Computed properties of MgSc3In3HfO12 (C2)

MgSc3In3HfO12 was derived from MgSc6HfO12 (C2; itself made from YAl3O6 by substitution) by replacing 50% of the Sc by In in an ordered pattern.

We optimised the atoms and lattice with plane-wave PBE in VASP, keeping the symmetry. We then ran the hybrid HSE06 (VASP) on the result. For comparison we relaxed it with the machine-learned potential MACE-MPA-0+D3(BJ).

Computing times, on virtual CPUs of a shared server
Method | k-points | One run
PBE (VASP) | 3×3×4 | not given
rSCAN (GPAW) | 3×3×4 | 23 min on 8 CPUs
HSE06 (VASP) | 2×2×2 | not given
MACE-MPA-0+D3(BJ) | n/a | 1 s on 1 CPU
One run is the wall time to compute the 20-atom cell from scratch, at fixed geometry with those k-points, plus any analysis of its bands, orbitals and charges, which differs between methods.

data_MgSc3In3HfO12
_symmetry_space_group_name_H-M 'C2'
_symmetry_Int_Tables_number 5
_cell_length_a 11.511
_cell_length_b 9.364
_cell_length_c 5.872
_cell_angle_alpha 90
_cell_angle_beta 110.68
_cell_angle_gamma 90
loop_
_atom_site_label
_atom_site_fract_x
_atom_site_fract_y
_atom_site_fract_z
O1 0.1396 0.5841 0.0618
O2 0.0938 0.7546 0.375
O3 0.3976 0.4054 0.0862
O4 0.1404 0.4236 0.5371
O5 0.1021 0.2329 0.8829
O6 0.1035 0.0874 0.3968
Mg1 0 0.2613 0.5
In1 0.2955 0.9118 0.0858
In2 0 0.9179 0.5
Sc1 0.29 0.09 0.5688
Sc2 0 0.1057 0
Hf1 0 0.7356 0

Property | Method and value
Band gap (eV) | PBE gives 2.49, HSE06 gives 4.02
Formation energy (eV/atom) | PBE gives −2.549, MACE-MPA-0+D3(BJ) gives −2.740
Volume per atom (Å³) | PBE gives 14.80, MACE-MPA-0+D3(BJ) gives 14.53
Bulk modulus (GPa) | MACE-MPA-0+D3(BJ) gives 105

In PBE the gap is indirect; the valence edge is mainly O p. Local-orbital WC in the program SIESTA has no result, as it relaxes the crystal to another structure.

At 0 K, MACE-MPA-0+D3(BJ) finds no imaginary vibration in a supercell of 40 atoms. Its PBE energy of mixing from MgSc6HfO12 and MgIn6HfO12 in the C2 structure is +5 meV/atom.